Relaxed structures: Ga2AlPAs2

In Ga2AlPAs2, one Al atom in 5 was replaced by Si, Zn or Hg. All runs used one cell of 30 atoms, in which the atoms and the lattice relaxed.

Si substituting for Al in Ga2AlPAs2 (I-4m2), 1 in 5, relaxed in PBEsol (Quantum ESPRESSO):
{"group": "I-4", "cell": {"a": 8.825, "c": 16.787}, "sites": [["Al", "8g", 0.1028, 0.201, 0.752], ["As", "4e", 0, 0, 0.1646], ["As", "8g", 0.0959, 0.7017, 0.6645], ["As", "8g", 0.0976, 0.6949, 0.3334], ["Ga", "4f", 0, 0.5, 0.5788], ["Ga", "8g", 0.0958, 0.2003, 0.0785], ["Ga", "8g", 0.1017, 0.2004, 0.4213], ["P", "2b", 0, 0, 0.5], ["P", "8g", 0.1021, 0.7005, 0.9987], ["Si", "2c", 0, 0.5, 0.25]]}

Zn substituting for Al in Ga2AlPAs2 (I-4m2), 1 in 5, relaxed in PBEsol (Quantum ESPRESSO):
{"group": "I-4", "cell": {"a": 8.844, "c": 16.725}, "sites": [["Al", "8g", 0.1002, 0.1989, 0.7487], ["As", "4e", 0, 0, 0.1644], ["As", "8g", 0.0989, 0.698, 0.3346], ["As", "8g", 0.1017, 0.6997, 0.6645], ["Ga", "4f", 0, 0.5, 0.5789], ["Ga", "8g", 0.098, 0.2006, 0.4205], ["Ga", "8g", 0.1021, 0.2013, 0.0796], ["P", "2b", 0, 0, 0.5], ["P", "8g", 0.0993, 0.6998, 0.0005], ["Zn", "2c", 0, 0.5, 0.25]]}

Hg substituting for Al in Ga2AlPAs2 (I-4m2), 1 in 5, relaxed in PBEsol (Quantum ESPRESSO):
{"group": "I-4", "cell": {"a": 8.882, "c": 16.838}, "sites": [["Al", "8g", 0.0954, 0.1994, 0.7492], ["As", "4e", 0, 0, 0.1639], ["As", "8g", 0.104, 0.6981, 0.6646], ["As", "8g", 0.1043, 0.711, 0.3393], ["Ga", "4f", 0, 0.5, 0.5791], ["Ga", "8g", 0.1011, 0.1994, 0.4217], ["Ga", "8g", 0.1034, 0.199, 0.0785], ["Hg", "2c", 0, 0.5, 0.25], ["P", "2b", 0, 0, 0.5], ["P", "8g", 0.0973, 0.699, 0.0011]]}
